Relaxed structures: Zr3TiO8

A uniaxial stress strained Zr3TiO8 along [100]. Positive strain is tensile. Indices refer to the conventional cell of the ordered crystal (Amm2). On the tetragonal axes of the simpler crystal in which Ti and Zr aren't told apart, [100] is of the type <100>. The atoms and the rest of the lattice relaxed, so that the only stress is the imposed one.

Zr3TiO8 (Amm2), -0.5% uniaxial strain along [100], relaxed in PBE (VASP):
{"group": "Amm2", "cell": {"a": 3.564, "b": 7.146, "c": 10.593}, "sites": [["O", "2b", 0.5, 0, 0.1577], ["O", "2b", 0.5, 0, 0.4032], ["O", "2b", 0.5, 0, 0.6533], ["O", "2b", 0.5, 0, 0.9192], ["O", "4d", 0, 0.2384, 0.0886], ["O", "4d", 0, 0.2452, 0.8444], ["Ti", "2a", 0, 0, 0.0012], ["Zr", "2a", 0, 0, 0.4996], ["Zr", "4e", 0.5, 0.2468, 0.2499]]}

Zr3TiO8 (Amm2), -1% uniaxial strain along [100], relaxed in PBE (VASP):
{"group": "Amm2", "cell": {"a": 3.546, "b": 7.172, "c": 10.598}, "sites": [["O", "2b", 0.5, 0, 0.1575], ["O", "2b", 0.5, 0, 0.4028], ["O", "2b", 0.5, 0, 0.6534], ["O", "2b", 0.5, 0, 0.9196], ["O", "4d", 0, 0.2387, 0.0887], ["O", "4d", 0, 0.2452, 0.8445], ["Ti", "2a", 0, 0, 0.0019], ["Zr", "2a", 0, 0, 0.4999], ["Zr", "4e", 0.5, 0.2467, 0.2493]]}

Zr3TiO8 (Amm2), -1.5% uniaxial strain along [100], relaxed in PBE (VASP):
{"group": "Amm2", "cell": {"a": 3.528, "b": 7.198, "c": 10.605}, "sites": [["O", "2b", 0.5, 0, 0.1573], ["O", "2b", 0.5, 0, 0.4025], ["O", "2b", 0.5, 0, 0.6536], ["O", "2b", 0.5, 0, 0.92], ["O", "4d", 0, 0.2391, 0.0887], ["O", "4d", 0, 0.2451, 0.8445], ["Ti", "2a", 0, 0, 0.0025], ["Zr", "2a", 0, 0, 0.5002], ["Zr", "4e", 0.5, 0.2466, 0.2486]]}

Zr3TiO8 (Amm2), -1.5% uniaxial strain along [100], other dimensions held, relaxed in PBE (VASP):
{"group": "Amm2", "cell": {"a": 3.528, "b": 7.12, "c": 10.591}, "sites": [["O", "2b", 0.5, 0, 0.1566], ["O", "2b", 0.5, 0, 0.4018], ["O", "2b", 0.5, 0, 0.6525], ["O", "2b", 0.5, 0, 0.919], ["O", "4d", 0, 0.2389, 0.0895], ["O", "4d", 0, 0.2442, 0.8454], ["Ti", "2a", 0, 0, 0.0016], ["Zr", "2a", 0, 0, 0.4998], ["Zr", "4e", 0.5, 0.2469, 0.2494]]}
